Relaxed structures: Hf3TaNb3C7

One point defect at a time was put into Hf3TaNb3C7: C vacancy (site 7 of 7); Hf vacancy (site 3 of 3). The perfect cell has 42 atoms. Its lattice was held, and the atoms relaxed.

Hf3TaNb3C7 (Cm), relaxed in r2SCAN:
{"group": "Cm", "cell": {"a": 5.563, "b": 3.212, "c": 18.456, "beta": 95.77}, "sites": [["C", "2a", 0.0011, 0.5, 0.5034], ["C", "2a", 0.0694, 0, 0.2084], ["C", "2a", 0.1428, 0.5, 0.9283], ["C", "2a", 0.2146, 0, 0.6435], ["C", "2a", 0.2852, 0.5, 0.3558], ["C", "2a", 0.3563, 0, 0.069], ["C", "2a", 0.4306, 0.5, 0.7915], ["Hf", "2a", 0.072, 0.5, 0.7162], ["Hf", "2a", 0.1434, 0, 0.4296], ["Hf", "2a", 0.4275, 0, 0.2828], ["Nb", "2a", 0, 0, 0.9998], ["Nb", "2a", 0.2124, 0.5, 0.1379], ["Nb", "2a", 0.3578, 0.5, 0.5733], ["Ta", "2a", 0.287, 0, 0.8606]]}

Hf3TaNb3C7 (Cm), relaxed in PBEsol:
{"group": "Cm", "cell": {"a": 5.525, "b": 3.19, "c": 18.336, "beta": 95.76}, "sites": [["C", "2a", 0.0012, 0.5, 0.5035], ["C", "2a", 0.0693, 0, 0.2082], ["C", "2a", 0.1429, 0.5, 0.9287], ["C", "2a", 0.2145, 0, 0.6431], ["C", "2a", 0.2852, 0.5, 0.3558], ["C", "2a", 0.3563, 0, 0.0691], ["C", "2a", 0.4306, 0.5, 0.7914], ["Hf", "2a", 0.0721, 0.5, 0.7163], ["Hf", "2a", 0.1434, 0, 0.4297], ["Hf", "2a", 0.4274, 0, 0.2826], ["Nb", "2a", 0.2124, 0.5, 0.138], ["Nb", "2a", 0.3579, 0.5, 0.5733], ["Nb", "2a", 0.4999, 0.5, 0.9997], ["Ta", "2a", 0.287, 0, 0.8606]]}

A neutral C vacancy (site 7 of 7) in Hf3TaNb3C7 (Cm), 42-atom cell, relaxed in r2SCAN:
41
Lattice="0 -5.5634 0 -4.818 2.7817 0 1.606 -0.9272 -18.363" pbc="T T T"
C -3.212 -1.854 -17.054
C -1.606 0.927 -17.054
Ta 0 -5.422 -15.77
Ta -1.728 -2.852 -15.77
Ta -3.089 -0.071 -15.77
C 0 -3.704 -14.548
C -1.601 -0.93 -14.547
C -3.216 1.852 -14.548
Hf 0 -1.854 -13.205
Hf -3.212 -1.854 -13.125
Hf -1.606 0.927 -13.125
C -1.601 -2.778 -11.816
C -3.217 0.003 -11.816
C 0 -0.007 -11.816
Nb 0 -3.703 -10.523
Nb -1.6 -0.931 -10.522
Nb -3.217 1.851 -10.523
C -3.212 -1.854 -9.244
C 0 -1.855 -9.243
C -1.606 0.927 -9.244
Hf -1.606 -2.782 -7.889
Hf -3.212 0 -7.889
Hf 0 0 -7.889
C 0 -3.709 -6.53
C -1.606 -0.927 -6.529
C -3.212 1.855 -6.53
Hf -3.21 -1.853 -5.194
Hf -0.002 -1.853 -5.194
Hf -1.606 0.925 -5.194
C -1.606 -2.772 -3.824
C -3.204 -0.004 -3.824
C -0.008 -0.005 -3.824
Nb -0.001 -3.709 -2.557
Nb -3.213 1.855 -2.557
Nb -1.606 -0.927 -2.487
C -3.202 -1.849 -1.243
C -0.01 -1.848 -1.243
C -1.606 0.916 -1.243
Nb -1.606 -2.908 -0.041
Nb -4.708 -2.718 -0.041
Nb -3.322 0.063 -0.041

A neutral C vacancy (site 7 of 7) in Hf3TaNb3C7 (Cm), 42-atom cell, relaxed in PBEsol:
41
Lattice="0 -5.5251 0 -4.7849 2.7625 0 1.595 -0.9208 -18.2428" pbc="T T T"
C -3.19 -1.841 -16.949
C -1.595 0.921 -16.949
Ta 0 -5.393 -15.667
Ta -1.709 -2.828 -15.667
Ta -3.076 -0.066 -15.667
C 0 -3.677 -14.452
C -1.589 -0.924 -14.452
C -3.195 1.839 -14.452
Hf 0 -1.842 -13.113
Hf -3.19 -1.842 -13.043
Hf -1.595 0.921 -13.043
C -1.589 -2.759 -11.733
C -3.196 0.003 -11.733
C 0 -0.007 -11.733
Nb 0 -3.679 -10.456
Nb -1.59 -0.924 -10.456
Nb -3.194 1.839 -10.456
C -3.19 -1.842 -9.187
C 0 -1.842 -9.185
C -1.595 0.921 -9.187
Hf -1.594 -2.762 -7.838
Hf -3.19 0 -7.839
Hf 0 -0.001 -7.838
C 0 -3.683 -6.487
C -1.595 -0.921 -6.487
C -3.19 1.842 -6.487
Hf -3.188 -1.84 -5.157
Hf -0.002 -1.841 -5.157
Hf -1.595 0.919 -5.157
C -1.595 -2.752 -3.795
C -3.181 -0.005 -3.795
C -0.009 -0.005 -3.795
Nb -0.001 -3.683 -2.537
Nb -1.594 -0.921 -2.476
Nb -3.19 1.842 -2.537
C -3.179 -1.836 -1.236
C -0.011 -1.835 -1.236
C -1.595 0.909 -1.236
Nb -1.595 -2.883 -0.039
Nb -4.68 -2.702 -0.039
Nb -3.295 0.06 -0.04

A neutral Hf vacancy (site 3 of 3) in Hf3TaNb3C7 (Cm), 42-atom cell, relaxed in r2SCAN:
41
Lattice="0 -5.5634 0 -4.818 2.7817 0 1.606 -0.9272 -18.363" pbc="T T T"
Nb -1.589 -0.937 -18.361
C -3.212 -1.855 -17.062
C -1.606 0.927 -17.062
C 0 -1.854 -17.04
Ta -1.557 -2.754 -15.732
Ta 0 -0.056 -15.732
Ta -3.261 0.028 -15.73
C 0 -3.767 -14.586
C -3.162 -3.68 -14.586
C -1.656 -0.898 -14.586
Hf -1.605 -4.635 -13.15
Hf -3.212 -1.855 -13.15
C 0 -5.503 -11.76
C -1.658 -2.812 -11.76
C -3.16 -0.03 -11.76
Nb 0 -3.673 -10.571
Nb -1.573 -0.946 -10.573
Nb -3.243 1.836 -10.571
C 0 -1.855 -9.254
C -3.212 -1.855 -9.241
C -1.606 0.927 -9.241
Hf -0.001 -5.555 -7.903
Hf -1.613 -2.785 -7.903
Hf -3.205 -0.004 -7.903
C 0 -3.707 -6.537
C -1.605 -0.928 -6.539
C -3.213 1.854 -6.537
Hf -1.606 -4.635 -5.194
Hf -3.213 -1.855 -5.194
Hf 0.001 -1.855 -5.2
C -1.606 -2.777 -3.831
C -3.208 -0.002 -3.831
C -0.004 -0.002 -3.831
Nb 0 -3.706 -2.524
Nb -1.606 -0.927 -2.549
Nb -3.214 1.854 -2.524
C -3.212 -1.854 -1.26
C 0 -1.854 -1.26
C -1.606 0.927 -1.26
Nb -1.604 -2.762 0
Nb -0.016 -0.012 0

A neutral Hf vacancy (site 3 of 3) in Hf3TaNb3C7 (Cm), 42-atom cell, relaxed in PBEsol:
41
Lattice="0 -5.5251 0 -4.7849 2.7625 0 1.595 -0.9208 -18.2428" pbc="T T T"
Nb 0.001 -3.668 -18.237
Nb -1.582 -0.929 -18.236
Nb 1.582 -0.93 -18.237
C -3.19 -1.842 -16.949
C 0 -1.842 -16.933
C -1.594 0.921 -16.949
Ta -1.549 -2.737 -15.635
Ta 0.001 -0.052 -15.635
Ta -3.235 0.026 -15.634
C -3.15 -3.661 -14.478
C 0 -3.729 -14.478
C -1.634 -0.898 -14.477
Hf -1.594 -4.604 -13.067
Hf -3.19 -1.843 -13.067
C 0 -5.48 -11.69
C -1.634 -2.785 -11.69
C -3.151 -0.022 -11.69
Nb 0 -3.651 -10.499
Nb -1.565 -0.938 -10.5
Nb -3.218 1.825 -10.499
C -3.19 -1.842 -9.189
C 0 -1.842 -9.198
C -1.595 0.921 -9.189
Hf 0 -5.518 -7.853
Hf -1.601 -2.766 -7.853
Hf -3.184 -0.004 -7.853
C 0 -3.682 -6.497
C -1.594 -0.922 -6.498
C -3.191 1.841 -6.497
Hf -1.596 -4.603 -5.159
Hf -3.191 -1.842 -5.159
Hf 0 -1.842 -5.163
C -1.595 -2.76 -3.802
C -3.188 -0.001 -3.802
C -0.002 -0.001 -3.802
Nb -0.001 -3.682 -2.511
Nb -1.595 -0.921 -2.526
Nb -3.192 1.841 -2.511
C -3.19 -1.842 -1.251
C 0 -1.842 -1.251
C -1.595 0.921 -1.251
